Relaxed structures: RhCo2Ni2Al5

Films of RhCo2Ni2Al5 with (110) faces were cut to different thicknesses. Each has the bulk's composition, and bare surfaces. Indices refer to the conventional cell of the ordered crystal (P4/mmm). The in-plane lattice was held at the bulk's, and all atoms relaxed.

The (110) surface of RhCo2Ni2Al5 (P4/mmm), 4.0 Å film, spin-polarized, relaxed in r2SCAN:
20
Lattice="14.2231 0 0 0 4.0958 0 0 0 15.025" pbc="T T F"
Al 0 0 6.327
Al 2.671 0 6.367
Al 5.697 0 6.407
Al 8.526 0 6.407
Al 11.552 0 6.367
Rh 7.112 2.048 6.482
Ni 1.343 2.048 6.612
Ni 12.88 2.048 6.612
Co 4.155 2.048 6.668
Co 10.068 2.048 6.668
Ni 1.343 0 8.413
Co 4.155 0 8.357
Co 10.068 0 8.357
Ni 12.88 0 8.413
Rh 7.112 0 8.543
Al 5.697 2.048 8.618
Al 8.526 2.048 8.618
Al 0 2.048 8.698
Al 2.671 2.048 8.658
Al 11.552 2.048 8.658

The (110) surface of RhCo2Ni2Al5 (P4/mmm), 4.0 Å film, spin-polarized, relaxed in PBEsol:
20
Lattice="14.4445 0 0 0 4.0503 0 0 0 15.025" pbc="T T F"
Al 0 0 6.375
Al 2.832 0 6.365
Al 5.716 0 6.415
Al 8.729 0 6.415
Al 11.613 0 6.365
Rh 7.222 2.025 6.512
Ni 1.405 2.025 6.631
Ni 13.039 2.025 6.631
Co 4.227 2.025 6.673
Co 10.217 2.025 6.673
Ni 1.405 0 8.394
Co 4.227 0 8.352
Co 10.217 0 8.352
Ni 13.039 0 8.394
Rh 7.222 0 8.513
Al 0 2.025 8.65
Al 5.716 2.025 8.61
Al 8.729 2.025 8.61
Al 2.832 2.025 8.66
Al 11.613 2.025 8.66

The (110) surface of RhCo2Ni2Al5 (P4/mmm), 6.1 Å film, spin-polarized, relaxed in r2SCAN:
30
Lattice="14.2231 0 0 0 4.0958 0 0 0 17.0499" pbc="T T F"
Al 0 0 6.406
Al 2.803 0 6.442
Al 5.589 0 6.44
Al 8.634 0 6.44
Al 11.42 0 6.442
Co 4.173 2.048 6.546
Rh 7.112 2.048 6.492
Co 10.05 2.048 6.546
Ni 1.386 2.048 6.6
Ni 12.838 2.048 6.6
Ni 1.394 0 8.525
Co 4.193 0 8.525
Rh 7.112 0 8.525
Co 10.03 0 8.525
Ni 12.829 0 8.525
Al 0 2.048 8.525
Al 2.843 2.048 8.525
Al 5.598 2.048 8.525
Al 8.625 2.048 8.525
Al 11.38 2.048 8.525
Ni 1.386 2.048 10.45
Ni 12.838 2.048 10.45
Co 4.173 2.048 10.504
Co 10.05 2.048 10.504
Al 0 0 10.644
Al 2.803 0 10.608
Al 5.589 0 10.61
Al 8.634 0 10.61
Al 11.42 0 10.608
Rh 7.112 2.048 10.558

The (110) surface of RhCo2Ni2Al5 (P4/mmm), 6.1 Å film, spin-polarized, relaxed in PBEsol:
30
Lattice="14.4445 0 0 0 4.0503 0 0 0 17.0499" pbc="T T F"
Al 0 0 6.416
Al 2.883 0 6.424
Al 5.672 0 6.416
Al 8.773 0 6.416
Al 11.562 0 6.424
Rh 7.222 2.025 6.51
Ni 1.428 2.025 6.621
Co 4.253 2.025 6.603
Co 10.191 2.025 6.603
Ni 13.017 2.025 6.621
Ni 1.431 0 8.525
Co 4.277 0 8.525
Rh 7.222 0 8.525
Co 10.168 0 8.525
Ni 13.014 0 8.525
Al 0 2.025 8.525
Al 2.898 2.025 8.525
Al 5.699 2.025 8.525
Al 8.745 2.025 8.525
Al 11.547 2.025 8.525
Ni 1.428 2.025 10.429
Co 4.253 2.025 10.447
Co 10.191 2.025 10.447
Ni 13.017 2.025 10.429
Rh 7.222 2.025 10.54
Al 0 0 10.634
Al 2.883 0 10.626
Al 5.672 0 10.634
Al 8.773 0 10.634
Al 11.562 0 10.626

The (110) surface of RhCo2Ni2Al5 (P4/mmm), 8.1 Å film, spin-polarized, relaxed in r2SCAN:
40
Lattice="14.2231 0 0 0 4.0958 0 0 0 19.0749" pbc="T T F"
Al 0 0 6.427
Al 5.59 0 6.425
Al 8.634 0 6.425
Al 2.803 0 6.455
Al 11.42 0 6.455
Co 4.166 2.048 6.526
Rh 7.112 2.048 6.457
Co 10.057 2.048 6.526
Ni 1.388 2.048 6.588
Ni 12.835 2.048 6.588
Rh 7.112 0 8.528
Al 0 2.048 8.51
Al 2.852 2.048 8.511
Al 5.596 2.048 8.476
Al 8.627 2.048 8.476
Al 11.371 2.048 8.511
Ni 1.408 0 8.562
Co 4.212 0 8.551
Co 10.011 0 8.551
Ni 12.815 0 8.562
Ni 1.408 2.048 10.513
Co 4.212 2.048 10.524
Rh 7.112 2.048 10.547
Co 10.011 2.048 10.524
Ni 12.815 2.048 10.513
Al 0 0 10.565
Al 2.852 0 10.564
Al 5.596 0 10.599
Al 8.627 0 10.599
Al 11.371 0 10.564
Ni 1.388 0 12.487
Co 4.166 0 12.549
Co 10.057 0 12.549
Ni 12.835 0 12.487
Rh 7.112 0 12.618
Al 0 2.048 12.647
Al 2.803 2.048 12.62
Al 11.42 2.048 12.62
Al 5.59 2.048 12.65
Al 8.634 2.048 12.65

The (110) surface of RhCo2Ni2Al5 (P4/mmm), 8.1 Å film, spin-polarized, relaxed in PBEsol:
40
Lattice="14.4445 0 0 0 4.0503 0 0 0 19.0749" pbc="T T F"
Al 2.885 0 6.434
Al 5.668 0 6.398
Al 8.777 0 6.398
Al 11.559 0 6.434
Al 0 0 6.458
Rh 7.222 2.025 6.481
Ni 1.44 2.025 6.629
Co 4.241 2.025 6.591
Co 10.203 2.025 6.591
Ni 13.004 2.025 6.629
Rh 7.222 0 8.522
Al 0 2.025 8.53
Al 2.916 2.025 8.534
Al 5.699 2.025 8.492
Al 8.746 2.025 8.492
Al 11.528 2.025 8.534
Ni 1.452 0 8.563
Co 4.302 0 8.554
Co 10.142 0 8.554
Ni 12.993 0 8.563
Al 0 0 10.545
Al 2.916 0 10.541
Al 11.528 0 10.541
Ni 1.452 2.025 10.512
Co 4.302 2.025 10.521
Co 10.142 2.025 10.521
Ni 12.993 2.025 10.512
Al 5.699 0 10.583
Al 8.746 0 10.583
Rh 7.222 2.025 10.553
Ni 1.44 0 12.446
Ni 13.004 0 12.446
Co 4.241 0 12.484
Co 10.203 0 12.484
Rh 7.222 0 12.594
Al 0 2.025 12.617
Al 2.885 2.025 12.641
Al 11.559 2.025 12.641
Al 5.668 2.025 12.677
Al 8.777 2.025 12.677
